Relaxed structures: WGeSi

The outermost plane of Ge on both faces of a (100) film of WGeSi was replaced by C, V or Ta. The film has 15 atoms in its cell. They relaxed, at the in-plane lattice that an earlier step gave it.

A (100) film of WGeSi, about 8 Å thick, relaxed in PBEsol (VASP):
15
Lattice="3.2521 0 0 0 8.0028 0 0 0 19.5128" pbc="T T F"
Ge 1.626 1.393 6.411
Si 1.626 6.615 6.554
W 1.626 3.989 6.732
Si 0 2.642 8.08
Ge 0 5.358 8.134
W 0 7.991 8.148
Ge 1.626 1.347 9.756
W 1.626 3.988 9.756
Si 1.626 6.714 9.756
Si 0 2.642 11.433
Ge 0 5.358 11.378
W 0 7.991 11.365
W 1.626 3.989 12.781
Si 1.626 6.615 12.959
Ge 1.626 1.393 13.102

A (100) film of WGeSi, about 8 Å thick, with C for the outermost Ge, relaxed in PBEsol (VASP):
15
Lattice="3.2521 0 0 0 8.0028 0 0 0 19.6817" pbc="T T F"
Si 1.626 6.622 6.556
W 1.626 3.699 6.892
C 1.626 1.661 7.124
W 0 0.072 8.083
Ge 0 5.342 8.133
Si 0 2.574 8.259
Ge 1.626 1.276 9.841
W 1.626 4.079 9.841
Si 1.626 6.723 9.841
Si 0 2.574 11.423
Ge 0 5.342 11.549
W 0 0.072 11.599
C 1.626 1.661 12.558
W 1.626 3.699 12.79
Si 1.626 6.622 13.126

A (100) film of WGeSi, about 8 Å thick, with V for the outermost Ge, spin-polarized, relaxed in PBEsol (VASP):
15
Lattice="3.2521 0 0 0 8.0028 0 0 0 19.6817" pbc="T T F"
V 1.626 1.3 6.611
Si 1.626 6.683 6.571
W 1.626 3.931 6.796
Si 0 2.648 8.124
W 0 0.026 8.212
Ge 0 5.38 8.187
Ge 1.626 1.38 9.841
W 1.626 4.004 9.841
Si 1.626 6.699 9.841
W 0 0.026 11.469
Ge 0 5.38 11.494
Si 0 2.648 11.558
W 1.626 3.931 12.886
V 1.626 1.3 13.071
Si 1.626 6.683 13.111

A (100) film of WGeSi, about 8 Å thick, with Ta for the outermost Ge, relaxed in PBEsol (VASP):
15
Lattice="3.2521 0 0 0 8.0028 0 0 0 19.6817" pbc="T T F"
Ta 1.626 1.278 6.419
Si 1.626 6.645 6.529
W 1.626 3.948 6.777
Si 0 2.66 8.122
W 0 0.038 8.193
Ge 0 5.386 8.196
Ge 1.626 1.386 9.841
W 1.626 4.014 9.841
Si 1.626 6.708 9.841
W 0 0.038 11.489
Ge 0 5.386 11.485
Si 0 2.66 11.56
W 1.626 3.948 12.904
Si 1.626 6.645 13.153
Ta 1.626 1.278 13.263
